Relaxed structures: AlIn2GaO6

One point defect at a time was put into AlIn2GaO6: O vacancy (next to 1 Ga and 3 In); Al-on-Ga antisite; In vacancy. The perfect cell has 40 atoms. Its lattice was held, and the atoms relaxed.

A neutral O vacancy (next to 1 Ga and 3 In) in AlIn2GaO6 (P-6m2), 40-atom cell, relaxed in PBE:
{"group": "P3m1", "cell": {"a": 6.653, "c": 12.114}, "sites": [["Al", "1b", "1/3", "2/3", 0.4955], ["Al", "3d", 0.3352, 0.1676, 0.5011], ["Ga", "1a", 0, 0, 0.9845], ["Ga", "3d", 0.5007, 0.0015, 0.0016], ["In", "1c", "2/3", "1/3", 0.2566], ["In", "1c", "2/3", "1/3", 0.7513], ["In", "3d", 0.1618, 0.3236, 0.2517], ["In", "3d", 0.1681, 0.3362, 0.741], ["O", "1a", 0, 0, 0.8284], ["O", "1b", "1/3", "2/3", 0.3404], ["O", "1b", "1/3", "2/3", 0.6537], ["O", "1c", "2/3", "1/3", 0.5028], ["O", "1c", "2/3", "1/3", 0.9951], ["O", "3d", 0.0067, 0.5034, 0.8369], ["O", "3d", 0.1618, 0.3237, 0.0067], ["O", "3d", 0.1664, 0.3329, 0.5019], ["O", "3d", 0.3371, 0.1685, 0.6576], ["O", "3d", 0.3384, 0.1692, 0.3466], ["O", "3d", 0.5015, 0.0029, 0.1639]]}

A neutral Al-on-Ga antisite in AlIn2GaO6 (P-6m2), 40-atom cell, relaxed in PBE:
{"group": "P-6m2", "cell": {"a": 6.653, "c": 12.114}, "sites": [["Al", "1a", 0, 0, 0], ["Al", "1d", "1/3", "2/3", 0.5], ["Al", "3k", 0.3331, 0.1665, 0.5], ["Ga", "3j", 0.0009, 0.5004, 0], ["In", "2i", "2/3", "1/3", 0.2537], ["In", "6n", 0.1661, 0.3323, 0.2532], ["O", "1e", "2/3", "1/3", 0], ["O", "1f", "2/3", "1/3", 0.5], ["O", "2g", 0, 0, 0.1608], ["O", "2h", "1/3", "2/3", 0.3436], ["O", "3j", 0.1616, 0.3231, 0], ["O", "3k", 0.1664, 0.3328, 0.5], ["O", "6n", 0.0011, 0.5005, 0.1642], ["O", "6n", 0.3332, 0.1666, 0.3434]]}

A neutral In vacancy in AlIn2GaO6 (P-6m2), 40-atom cell, spin-polarized, relaxed in PBE:
{"group": "P3m1", "cell": {"a": 6.653, "c": 12.114}, "sites": [["Al", "1a", 0, 0, 0.5013], ["Al", "3d", 0.5001, 0.0003, 0.4999], ["Ga", "1c", "2/3", "1/3", 0.0002], ["Ga", "3d", 0.1663, 0.3325, 0.0011], ["In", "1b", "1/3", "2/3", 0.7465], ["In", "3d", 0.3334, 0.1667, 0.7471], ["In", "3d", 0.3343, 0.1672, 0.2551], ["O", "1a", 0, 0, 0.3483], ["O", "1a", 0, 0, 0.6578], ["O", "1b", "1/3", "2/3", 0.0023], ["O", "1b", "1/3", "2/3", 0.4971], ["O", "1c", "2/3", "1/3", 0.1621], ["O", "1c", "2/3", "1/3", 0.8312], ["O", "3d", 0.0026, 0.5013, 0.6549], ["O", "3d", 0.1515, 0.3031, 0.1605], ["O", "3d", 0.1678, 0.3357, 0.8342], ["O", "3d", 0.33, 0.165, 0.5053], ["O", "3d", 0.3362, 0.1681, 0.9919], ["O", "3d", 0.5132, 0.0264, 0.3495]]}
